Relaxed structures: ScInS2

Biaxial strain was applied to ScInS2 in the (0001) plane. Positive strain is tensile. Indices refer to the conventional cell of the ordered crystal (R3m). The atoms and the rest of the lattice relaxed, so that the only stress is the imposed one.

ScInS2 (R3m), relaxed in SG4 (VASP):
{"group": "R3m", "cell": {"a": 3.648, "c": 22.24}, "sites": [["In", "3a", 0, 0, 0.8321], ["S", "3a", 0, 0, 0.3988], ["S", "3a", 0, 0, 0.6008], ["Sc", "3a", 0, 0, 0]]}

ScInS2 (R3m), relaxed in r2SCAN+rVV10 (VASP):
{"group": "R3m", "cell": {"a": 3.713, "c": 22.474}, "sites": [["In", "3a", 0, 0, 0.8309], ["S", "3a", 0, 0, 0.3983], ["S", "3a", 0, 0, 0.6026], ["Sc", "3a", 0, 0, 0]]}

ScInS2 (R3m), relaxed in BLYP (SIESTA):
{"group": "R3m", "cell": {"a": 3.859, "c": 23.135}, "sites": [["In", "3a", 0, 0, 0.1709], ["S", "3a", 0, 0, 0.3938], ["S", "3a", 0, 0, 0.6036], ["Sc", "3a", 0, 0, 0]]}

ScInS2 (R3m), -1.2% biaxial strain in the (0001) plane, relaxed in HSE06 (VASP):
{"group": "R3m", "cell": {"a": 3.688, "c": 22.742}, "sites": [["In", "3a", 0, 0, 0.8312], ["S", "3a", 0, 0, 0.3975], ["S", "3a", 0, 0, 0.603], ["Sc", "3a", 0, 0, 0]]}

ScInS2 (R3m), -1.2% biaxial strain in the (0001) plane, relaxed in PBEsol (Quantum ESPRESSO):
{"group": "R3m", "cell": {"a": 3.619, "c": 22.35}, "sites": [["In", "3a", 0, 0, 0.1679], ["S", "3a", 0, 0, 0.3992], ["S", "3a", 0, 0, 0.6012], ["Sc", "3a", 0, 0, 0]]}

ScInS2 (R3m), -1.2% biaxial strain in the (0001) plane, relaxed in r2SCAN (VASP):
{"group": "R3m", "cell": {"a": 3.691, "c": 22.689}, "sites": [["In", "3a", 0, 0, 0.1686], ["S", "3a", 0, 0, 0.3976], ["S", "3a", 0, 0, 0.6021], ["Sc", "3a", 0, 0, 0]]}

ScInS2 (R3m), -1.2% biaxial strain in the (0001) plane, relaxed in SG4 (VASP):
{"group": "R3m", "cell": {"a": 3.604, "c": 22.364}, "sites": [["In", "3a", 0, 0, 0.8323], ["S", "3a", 0, 0, 0.3992], ["S", "3a", 0, 0, 0.6003], ["Sc", "3a", 0, 0, 0]]}

ScInS2 (R3m), -1.2% biaxial strain in the (0001) plane, relaxed in BLYP (SIESTA):
{"group": "R3m", "cell": {"a": 3.811, "c": 23.251}, "sites": [["In", "3a", 0, 0, 0.8304], ["S", "3a", 0, 0, 0.3962], ["S", "3a", 0, 0, 0.6052], ["Sc", "3a", 0, 0, 0]]}

ScInS2 (R3m), -2.4% biaxial strain in the (0001) plane, relaxed in HSE06 (VASP):
{"group": "R3m", "cell": {"a": 3.643, "c": 22.859}, "sites": [["In", "3a", 0, 0, 0.8315], ["S", "3a", 0, 0, 0.3978], ["S", "3a", 0, 0, 0.6024], ["Sc", "3a", 0, 0, 0]]}

ScInS2 (R3m), -2.4% biaxial strain in the (0001) plane, relaxed in PBEsol (Quantum ESPRESSO):
{"group": "R3m", "cell": {"a": 3.575, "c": 22.476}, "sites": [["In", "3a", 0, 0, 0.1677], ["S", "3a", 0, 0, 0.3997], ["S", "3a", 0, 0, 0.6008], ["Sc", "3a", 0, 0, 0.0001]]}

ScInS2 (R3m), -2.4% biaxial strain in the (0001) plane, relaxed in r2SCAN (VASP):
{"group": "R3m", "cell": {"a": 3.647, "c": 22.813}, "sites": [["In", "3a", 0, 0, 0.8314], ["S", "3a", 0, 0, 0.3983], ["S", "3a", 0, 0, 0.602], ["Sc", "3a", 0, 0, 0]]}

ScInS2 (R3m), -2.4% biaxial strain in the (0001) plane, relaxed in SG4 (VASP):
{"group": "R3m", "cell": {"a": 3.56, "c": 22.483}, "sites": [["In", "3a", 0, 0, 0.1677], ["S", "3a", 0, 0, 0.4002], ["S", "3a", 0, 0, 0.6004], ["Sc", "3a", 0, 0, 0.0001]]}

ScInS2 (R3m), -2.4% biaxial strain in the (0001) plane, relaxed in BLYP (SIESTA):
{"group": "R3m", "cell": {"a": 3.765, "c": 23.378}, "sites": [["In", "3a", 0, 0, 0.831], ["S", "3a", 0, 0, 0.3962], ["S", "3a", 0, 0, 0.6045], ["Sc", "3a", 0, 0, 0]]}

ScInS2 (R3m), -3.6% biaxial strain in the (0001) plane, relaxed in HSE06 (VASP):
{"group": "R3m", "cell": {"a": 3.599, "c": 22.974}, "sites": [["In", "3a", 0, 0, 0.8318], ["S", "3a", 0, 0, 0.3981], ["S", "3a", 0, 0, 0.6018], ["Sc", "3a", 0, 0, 0]]}

ScInS2 (R3m), -3.6% biaxial strain in the (0001) plane, relaxed in PBEsol (Quantum ESPRESSO):
{"group": "R3m", "cell": {"a": 3.532, "c": 22.597}, "sites": [["In", "3a", 0, 0, 0.1675], ["S", "3a", 0, 0, 0.4002], ["S", "3a", 0, 0, 0.6005], ["Sc", "3a", 0, 0, 0.0001]]}

ScInS2 (R3m), -3.6% biaxial strain in the (0001) plane, relaxed in r2SCAN (VASP):
{"group": "R3m", "cell": {"a": 3.602, "c": 22.933}, "sites": [["In", "3a", 0, 0, 0.8318], ["S", "3a", 0, 0, 0.3985], ["S", "3a", 0, 0, 0.6014], ["Sc", "3a", 0, 0, 0.9999]]}

ScInS2 (R3m), -3.6% biaxial strain in the (0001) plane, relaxed in SG4 (VASP):
{"group": "R3m", "cell": {"a": 3.516, "c": 22.596}, "sites": [["In", "3a", 0, 0, 0.8325], ["S", "3a", 0, 0, 0.4], ["S", "3a", 0, 0, 0.5993], ["Sc", "3a", 0, 0, 0.9999]]}

ScInS2 (R3m), -3.6% biaxial strain in the (0001) plane, relaxed in r2SCAN+rVV10 (VASP):
{"group": "R3m", "cell": {"a": 3.579, "c": 22.842}, "sites": [["In", "3a", 0, 0, 0.832], ["S", "3a", 0, 0, 0.399], ["S", "3a", 0, 0, 0.6009], ["Sc", "3a", 0, 0, 0.9999]]}

ScInS2 (R3m), -3.6% biaxial strain in the (0001) plane, relaxed in BLYP (SIESTA):
{"group": "R3m", "cell": {"a": 3.719, "c": 23.504}, "sites": [["In", "3a", 0, 0, 0.8316], ["S", "3a", 0, 0, 0.3963], ["S", "3a", 0, 0, 0.6038], ["Sc", "3a", 0, 0, 0]]}

ScInS2 (R3m), -3.6% biaxial strain in the (0001) plane, other dimensions held, relaxed in HSE06 (VASP):
{"group": "R3m", "cell": {"a": 3.599, "c": 22.628}, "sites": [["In", "3a", 0, 0, 0.832], ["S", "3a", 0, 0, 0.3985], ["S", "3a", 0, 0, 0.6012], ["Sc", "3a", 0, 0, 0]]}

ScInS2 (R3m), -3.6% biaxial strain in the (0001) plane, other dimensions held, relaxed in PBEsol (Quantum ESPRESSO):
{"group": "R3m", "cell": {"a": 3.532, "c": 22.222}, "sites": [["In", "3a", 0, 0, 0.1675], ["S", "3a", 0, 0, 0.4009], ["S", "3a", 0, 0, 0.5999], ["Sc", "3a", 0, 0, 0.0001]]}

ScInS2 (R3m), -3.6% biaxial strain in the (0001) plane, other dimensions held, relaxed in r2SCAN (VASP):
{"group": "R3m", "cell": {"a": 3.602, "c": 22.576}, "sites": [["In", "3a", 0, 0, 0.832], ["S", "3a", 0, 0, 0.399], ["S", "3a", 0, 0, 0.6008], ["Sc", "3a", 0, 0, 0.9999]]}

ScInS2 (R3m), -3.6% biaxial strain in the (0001) plane, other dimensions held, relaxed in SG4 (VASP):
{"group": "R3m", "cell": {"a": 3.516, "c": 22.24}, "sites": [["In", "3a", 0, 0, 0.8325], ["S", "3a", 0, 0, 0.4006], ["S", "3a", 0, 0, 0.5987], ["Sc", "3a", 0, 0, 0.9999]]}

ScInS2 (R3m), -3.6% biaxial strain in the (0001) plane, other dimensions held, relaxed in BLYP (SIESTA):
{"group": "R3m", "cell": {"a": 3.719, "c": 23.136}, "sites": [["In", "3a", 0, 0, 0.8318], ["S", "3a", 0, 0, 0.3968], ["S", "3a", 0, 0, 0.6031], ["Sc", "3a", 0, 0, 0]]}
